Computed properties of SnZn3S4 (Cmmm)

SnZn3S4 was built from SnGe3Te4 (Cmmm; itself made from GeTe by substitution) by replacing Te by S, then replacing Ge by Zn.

We optimised the atoms and lattice with plane-wave PBEsol in VASP, keeping the symmetry. For comparison we relaxed it with the machine-learned potential SevenNet-l3i5.

Computing times, on virtual CPUs of a shared server
Method | k-points | One run
PBEsol (VASP) | 6×6×10 | 2.8 min on 1 CPU
SevenNet-l3i5 | n/a | under 1 s on 1 CPU
One run is the wall time to compute the 8-atom cell from scratch, at fixed geometry with those k-points, plus any analysis of its bands, orbitals and charges, which differs between methods.

A machine-learned potential finds that this structure, once disturbed, distorts and gains at least 118 meV per atom. The density of states is a broadened average over interpolated bands, and can be 20% or more from the value at the Fermi level itself. The formation energy's elemental references include the S8 molecule.

Formation energy (eV/atom): PBEsol gives −0.488, SevenNet-l3i5 gives −0.444
Volume per atom (Å³): PBEsol gives 17.59, SevenNet-l3i5 gives 18.53
Density of states at E_F (states/eV per atom): PBEsol gives 0.16

It has no band gap in PBEsol, and the states at the Fermi level are mainly S p and Sn s. Local-orbital PBEsol in the program SIESTA disagrees on the formation energy, giving −0.653 eV/atom.

At 0 K, SevenNet-l3i5 finds it unstable, with imaginary vibration at the zone centre (down to 96i cm⁻¹).

data_SnZn3S4
_symmetry_space_group_name_H-M 'Cmmm'
_symmetry_Int_Tables_number 65
_cell_length_a 7.378
_cell_length_b 10.341
_cell_length_c 3.689
_cell_angle_alpha 90
_cell_angle_beta 90
_cell_angle_gamma 90
loop_
_atom_site_label
_atom_site_fract_x
_atom_site_fract_y
_atom_site_fract_z
Zn1 0.25 0.25 0
Zn2 0 0 0.5
Sn1 0 0.5 0.5
S1 0.2287 0 0
S2 0 0.2386 0.5